Li3PS2O2 (Fmm2)

This crystal was modelled from Ag3PO4 (I-42m) by replacing Ag by Li, then replacing 50% of the O by S in an ordered pattern.

How was it computed?
PBEsol: plane-wave DFT (VASP), gave the structure
HSE06: hybrid DFT (VASP), at the PBEsol geometry
MACE-MPA-0: machine-learned potential, relaxed for itself

Computing times, on virtual CPUs of a shared Intel Xeon server
Method | k-points | One run
PBEsol (VASP) | 7×7×7 | 87 s on 1 CPU
TASK (VASP) | 7×7×7 | 7.5 min on 1 CPU
DSH (VASP) | 4×4×4 | 3.8 min on 8 CPUs
HSE06 (VASP) | 4×4×4 | 3.1 min on 8 CPUs
MACE-MPA-0 | n/a | under 1 s on 1 CPU
One run is the wall time to compute the 8-atom cell from scratch, at fixed geometry with those k-points, plus any analysis of its bands, orbitals and charges, which differs between methods. One run of DSH (VASP) leaves out the run for its permittivity. Semilocal runs correct the energies, forces and stresses of HSE06 (VASP) for a coarse k-mesh, and a single run's time leaves them out.

A machine-learned potential finds that this structure, once disturbed, distorts and gains at least 18 meV per atom. The formation energy's elemental references include orthorhombic P and the S8 molecule. The HSE06 k-mesh is coarse, which can put its gap about 0.05 eV off.

Where are the atoms?
The crystal is orthorhombic (Fmm2). Its primitive cell in JSON:
{"lattice_angstrom": [[-2.5453, 2.5453, 4.1424], [2.5453, -2.5453, 4.1424], [2.6142, 2.6142, -4.1424]], "species": ["O", "O", "S", "S", "P", "Li", "Li", "Li"], "fractional": [[0.1929, 0.5568, 0.0], [0.5568, 0.1929, 0.0], [0.3853, 0.3853, 0.5424], [0.8429, 0.8429, 0.4576], [0.4761, 0.4761, 0.0], [0.9437, 0.9437, 0.0], [0.3012, 0.8012, 0.5], [0.8012, 0.3012, 0.5]]}

What does the calculation predict?
Method | Band gap (eV) | Formation energy (eV/atom) | Volume per atom (Å³) | Harmonic-mean electron mass (m_e)
PBEsol | 3.19 | −1.634 | 13.78 | 0.644
HSE06 | 4.47 | n/a | n/a | 0.616
MACE-MPA-0 | n/a | −1.631 | 14.40 | n/a

In PBEsol the gap is indirect; the valence edge is mainly S p; the conduction edge is mainly P p and S p. r2SCAN in the program VASP has no result, as its relaxation didn't settle in 14 steps.

What is known of its stability?
At 0 K, PBEsol finds it unstable, with imaginary vibration at the zone centre (down to 191i cm⁻¹).